Computed properties of Pt4As7N (R3)

This crystal was modelled from PtN2 (Pa-3) by replacing 87.5% of the N by As in an ordered pattern.

Method
VASP relaxed the cell in PBEsol, with PBE PAW potentials (N, As, Pt), a 520 eV cutoff, Gaussian smearing of 0.1 eV. A copy was also relaxed with the machine-learned potential PET-OMAD-S.

Computing times, on virtual CPUs of a shared Intel Xeon server
Method | k-points | One run
PBEsol (VASP) | 7×7×7 | not given
r2SCAN (GPAW) | 7×7×7 | 8.8 min on 8 CPUs
PET-OMAD-S | n/a | under 1 s on 1 CPU
One run is the wall time to compute the 12-atom cell from scratch, at fixed geometry with those k-points, plus any analysis of its bands, orbitals and charges, which differs between methods.

The density of states is a broadened average over interpolated bands, and can be 20% or more from the value at the Fermi level itself.

Structure
data_Pt4As7N
_symmetry_space_group_name_H-M 'R3'
_symmetry_Int_Tables_number 146
_cell_length_a 8.276
_cell_length_b 8.276
_cell_length_c 10.261
_cell_angle_alpha 90
_cell_angle_beta 90
_cell_angle_gamma 120
loop_
_atom_site_label
_atom_site_fract_x
_atom_site_fract_y
_atom_site_fract_z
As1 0.0891 0.4112 0.2945
As2 0.0809 0.6591 0.0377
N1 0 0 0.1001
As3 0 0 0.9104
Pt1 0.3237 0.1613 0.1643
Pt2 0 0 0.5001

Properties
Property | PBEsol | PET-OMAD-S
Formation energy (eV/atom) | −0.302 | −0.281
Volume per atom (Å³) | 16.91 | 16.93
Bulk modulus (GPa) | n/a | 143
Density of states within 0.4 eV of E_F (states/eV per atom) | 0.17 | n/a

It has no band gap in PBEsol, and the states at the Fermi level are mainly As p, Pt d and Pt p.

Stability
At 0 K, PET-OMAD-S finds no imaginary vibration at the zone centre. Its PBEsol energy of mixing from PtN2 and PtAs2 in the Pa-3 structure is +156 meV/atom.